Trigonal In3BNSb3 from first principles

In3BNSb3 was modelled from In3GaAsSb3 (R3m; itself made from InSb by substitution) by replacing Ga by B, then replacing As by N.

r2SCAN: meta-GGA DFT (our DFT code), gave the structure
HSE06: hybrid DFT (our DFT code), relaxed for itself
PBEsol: plane-wave DFT (our DFT code), relaxed for itself

Computing times, on virtual CPUs of a shared AMD EPYC server
Method | k-points | One run
r2SCAN (our DFT code) | 10×10×10 | 2.9 min on 1 CPU
PBEsol (our DFT code) | 10×10×10 | 1.7 min on 1 CPU
r2SCAN+SOC (our DFT code) | 10×10×10 | 2 min on 4 CPUs
HSE06 (our DFT code) | 8×8×8 | 66 s on 12 CPUs
One run is the wall time to compute the 8-atom cell from scratch, at fixed geometry with those k-points, plus any analysis of its bands, orbitals and charges, which differs between methods.

HSE06 tends to make a metal's bands too wide and its moments too large, so a GGA is often nearer to measurement. The density of states is a broadened average over interpolated bands, and can be 20% or more from the value at the Fermi level itself.

data_In3BNSb3
_symmetry_space_group_name_H-M 'R3m'
_symmetry_Int_Tables_number 160
_cell_length_a 4.061
_cell_length_b 4.061
_cell_length_c 42.366
_cell_angle_alpha 90
_cell_angle_beta 90
_cell_angle_gamma 120
loop_
_atom_site_label
_atom_site_fract_x
_atom_site_fract_y
_atom_site_fract_z
B1 0 0 0.745
N1 0 0 0.9411
In1 0 0 0.9915
In2 0 0 0.2629
In3 0 0 0.495
Sb1 0 0 0.1947
Sb2 0 0 0.4284
Sb3 0 0 0.6915

Formation energy (eV/atom): r2SCAN gives 0.297, HSE06 gives 0.368, PBEsol gives 0.377
Volume per atom (Å³): r2SCAN gives 25.22, HSE06 gives 24.93, PBEsol gives 24.62
Bulk modulus (GPa): PBEsol gives 55
Density of states at E_F (states/eV per atom): r2SCAN gives 0.24, HSE06 gives 0.20, PBEsol gives 0.33
Highest phonon at Γ (cm⁻¹): r2SCAN gives 532, PBEsol gives 524

It has no band gap in r2SCAN. It has none in HSE06 either. SG4 in the program VASP has no result, as its relaxation didn't settle in 14 steps.

At 0 K, r2SCAN finds no imaginary vibration at the zone centre, though the machine-learned potential PET-OMat-S finds a vibration that is very soft or unstable. In r2SCAN it is unstable against its elements.